Cu6MgAl (P-6m2)

Cu6MgAl was built from Cu6ZnAl (P-6m2) by replacing Zn by Mg.

Method
Our DFT code relaxed the cell in r2SCAN, with our DFT code's soft PAW datasets, plane waves to 500 eV, Gaussian smearing of 0.1 eV. A copy was also relaxed with PBEsol (our DFT code) and the machine-learned potential PET-OMAD-S.

Computing times, on virtual CPUs of a shared AMD EPYC server
Method | k-points | One run
r2SCAN (our DFT code) | 9×9×9 | 78 s on 1 CPU
PBEsol (our DFT code) | 9×9×9 | 53 s on 1 CPU
rMS-RPBEl (VASP) | 9×9×9 | not given
r2SCAN+D4 (our DFT code) | 9×9×9 | 1.7 min on 1 CPU
HSE06 (our DFT code) | 7×7×7 | 66 s on 6 CPUs
HISS (our DFT code) | 7×7×7 | 56 s on 6 CPUs
PET-OMAD-S | n/a | under 1 s on 1 CPU
One run is the wall time to compute the 8-atom cell from scratch, at fixed geometry with those k-points, plus any analysis of its bands, orbitals and charges, which differs between methods.

The resistivity is only the part that phonons cause in a perfect, ordered crystal, by the Boltzmann equation with harmonic phonons and no thermal expansion. In tests, half of 74 compounds measured 1.1 to 2 times r2SCAN's value, or 1.2 to 2.1 times PBEsol's, in part from their defects. A quarter measured more, carbides often several times as much, and a few about a third less than was computed. The mean over directions is the inverse of the mean conductivity, and is near a polycrystal's value.

Properties
Method | Formation energy (eV/atom) | Volume per atom (Å³) | Resistivity from phonons at 300 K (mean over directions), in μΩ cm | Bulk modulus (GPa)
r2SCAN | −0.118 | 12.44 | 5.27 | n/a
PBEsol | −0.122 | 12.33 | 5.03 | 133
PET-OMAD-S | −0.127 | 12.37 | n/a | 119

It has no band gap in r2SCAN. It has none in HSE06 or HISS either.

Stability
At 0 K, r2SCAN finds no imaginary vibration in a supercell of 96 atoms.

Structure
The crystal is hexagonal (P-6m2). Its primitive cell in fractional coordinates:
a, b, c = 5.2, 5.2, 4.249 Å; α, β, γ = 90°, 90°, 120°
Al 0.3333 0.6667 0.5
Cu 0.5012 0.4988 0
Cu 0.9976 0.4988 0
Cu 0.5012 0.0024 0
Cu 0.8277 0.1723 0.5
Cu 0.3446 0.1723 0.5
Cu 0.8277 0.6554 0.5
Mg 0 0 0